YPd2Ga (Fm-3m)

This crystal was modelled from YPd2In (Fm-3m) by replacing In by Ga.

Structure relaxed by r2SCAN in our DFT code. Relaxed separately: the hybrid HSE06 (our DFT code).

Computing times, on virtual CPUs of a shared AMD EPYC server
Method | k-points | One run
r2SCAN (our DFT code) | 9×9×9 | 15 s on 1 CPU
r2SCAN (VASP) | 9×9×9 | not given
r2SCAN-L (VASP) | 9×9×9 | not given
MS2 (GPAW) | 9×9×9 | not given
HISS (our DFT code) | 7×7×7 | 35 s on 2 CPUs
HSE06 (our DFT code) | 7×7×7 | 31 s on 2 CPUs
PBEsol+DMFT (w2dynamics) | 16×16×16 | not given
One run is the wall time to compute the 4-atom cell from scratch, at fixed geometry with those k-points, plus any analysis of its bands, orbitals and charges, which differs between methods. DMFT's k-points and times are for primitive cells, which can have fewer atoms, and one run covers its bands and all the iterations of its loop.

A machine-learned potential finds that this structure, once disturbed, distorts and gains at least 55 meV per atom. The plasma energy is the unscreened one, from the bands' slopes on the Fermi surface, which was sampled on a fine grid of its own, and not on the k-mesh. It is not the plasmon's energy, which is shifted by transitions between bands. Among metals that have been measured, Drude fits to optical data mostly come within 10% of such values for simple and noble metals. They are up to about 40% lower for transition metals and their compounds, and lower still for strongly correlated ones. The product ρλ of resistivity and mean free path follows from the Fermi surface alone, which was sampled on a fine grid of its own, and not on the k-mesh. It assumes one mean free path λ for all electrons, and gives neither ρ nor λ by itself. The smaller it is, the less resistivity a thin film's or wire's surfaces add. As a guide to real films it is rough: among metals that have been measured, fits to resistivity against thickness match it for some, and are larger for most, at times tenfold. HSE06 tends to make a metal's bands too wide and its moments too large, so a GGA is often nearer to measurement.

Property | r2SCAN | HSE06
Formation energy (eV/atom) | −0.820 | −0.969
Volume per atom (Å³) | 17.80 | 17.93
Drude plasma energy (mean over directions), in eV | 5.88 | n/a
Resistivity times mean free path, ρλ (mean over directions), in 10⁻¹⁶ Ω m² | 10.2 | n/a

It has no band gap in r2SCAN. It has none in HISS or HSE06 either. BLYP in the program Quantum ESPRESSO disagrees on the volume per atom, giving 19.28 Å³. Dynamical mean-field theory (PBEsol+DMFT in w2dynamics; U = 5.1 eV and J = 0.7 eV on Pd d) describes the paramagnet at 600 K. Such results depend on U and J. The paramagnet is a Fermi liquid. It has a mass enhancement of 1.0 and no large unscreened d moment.

At 0 K, PBEsol in our DFT code finds almost no stiffness against one strain.

The crystal is cubic (Fm-3m). Its primitive cell in fractional coordinates:
a, b, c = 4.653, 4.653, 4.653 Å; α, β, γ = 60°, 60°, 60°
Y 0 0 0
Pd 0.25 0.25 0.25
Pd 0.75 0.75 0.75
Ga 0.5 0.5 0.5